Tetragonal KBa2PO from first principles

KBa2PO was modelled from KBa2SbO (P4/mmm) by replacing Sb by P.

Method
Structure relaxed by HSE06 in the program VASP. Relaxed separately: r2SCAN (VASP) and the machine-learned potential MACE-MPA-0.

Computing times, on virtual CPUs of a shared AMD EPYC server
Method | k-points | One run
HSE06 (VASP) | 3×3×3 | 6.1 min on 2 CPUs
r2SCAN (VASP) | 5×5×5 | 1.8 min on 1 CPU
mBJ (VASP) | 5×5×5 | 3.7 min on 1 CPU
mTASK (VASP) | 5×5×5 | 11 min on 1 CPU
PBEsol0 (VASP) | 3×3×3 | 3.4 min on 2 CPUs
MACE-MPA-0 | n/a | under 1 s on 1 CPU
One run is the wall time to compute the 5-atom cell from scratch, at fixed geometry with those k-points, plus any analysis of its bands, orbitals and charges, which differs between methods. Semilocal runs correct the energies, forces and stresses of HSE06 (VASP) for a coarse k-mesh, and a single run's time leaves them out.

A machine-learned potential finds that this structure, once disturbed, distorts and gains at least 60 meV per atom. The formation energy's elemental references include orthorhombic P. The HSE06 k-mesh is coarse, which can put its gap about 0.05 eV off.

Structure
The crystal is tetragonal (P4/mmm). Its primitive cell in POSCAR format:
KBa2PO
1.0
5.2679 0 0
0 5.2679 0
0 0 5.0369
O K P Ba
1 1 1 2
Direct
0 0 0.5
0 0 0
0.5 0.5 0
0 0.5 0.5
0.5 0 0.5

K has 2 O at 2.52 and 4 P at 3.72 Å; Ba has 2 O at 2.63 and 4 P at 3.64 Å.

Properties
Band gap (eV): HSE06 gives 1.14, r2SCAN gives 0.82
Formation energy (eV/atom): HSE06 gives −1.434, r2SCAN gives −1.586, MACE-MPA-0 gives −1.348
Volume per atom (Å³): HSE06 gives 27.96, r2SCAN gives 28.05, MACE-MPA-0 gives 28.81
Bulk modulus (GPa): MACE-MPA-0 gives 44
Harmonic-mean electron mass (m_e): r2SCAN gives 0.254
Harmonic-mean hole mass (m_e): r2SCAN gives 0.24

In HSE06 the gap is direct; the valence edge is mainly P p; the conduction edge is mainly Ba d. mTASK in the program VASP disagrees on the band gap, giving 1.91 eV. The hybrid PBEsol0 in the program VASP disagrees on the band gap, giving 1.74 eV.

Stability
At 0 K, PBEsol in the program VASP finds it unstable, with imaginary vibration at the zone centre (down to 49i cm⁻¹).